Computed properties of ZrTaSnS6 (Cm)

The starting structure is that of SnS2 (P-3m1), with 1/3 of the Sn replaced by Zr and 1/3 of the Sn replaced by Ta in one ordered arrangement.

Method
We optimised the atoms and lattice with plane-wave PBE+D3(BJ) in VASP, keeping the symmetry.

Computing times, on virtual CPUs of a shared server
Method | k-points | One run
PBE+D3(BJ) (VASP) | 9×9×4 | 2.7 min on 4 CPUs
One run is the wall time to compute the 9-atom cell from scratch, at fixed geometry with those k-points, plus any analysis of its bands, orbitals and charges, which differs between methods.

The density of states is a broadened average over interpolated bands, and can be 20% or more from the value at the Fermi level itself. The formation energy's elemental references include the S8 molecule.

Structure
The crystal is monoclinic (Cm). Its primitive cell in extended XYZ format, in Å:
9
Lattice="0 -3.5336 0 -6.5128 1.7668 -0.2211 2.1999 0 -8.2159" pbc="T T T"
S -2.291 0 -1.34
S -1.986 -1.767 -7.214
S -3.69 -1.767 -3.938
S -5.82 0 -1.936
S 1.401 -1.767 -6.499
S -0.55 0 -4.355
Zr -2.802 0 -5.598
Sn 2.188 0 -8.185
Ta -1.502 -1.767 -2.899

Properties
Method | Formation energy (eV/atom) | Volume per atom (Å³) | Density of states at E_F (states/eV per atom)
PBE+D3(BJ) | −1.071 | 21.20 | 0.24

It has no band gap in PBE+D3(BJ), and the states at the Fermi level are mainly Ta d and S p.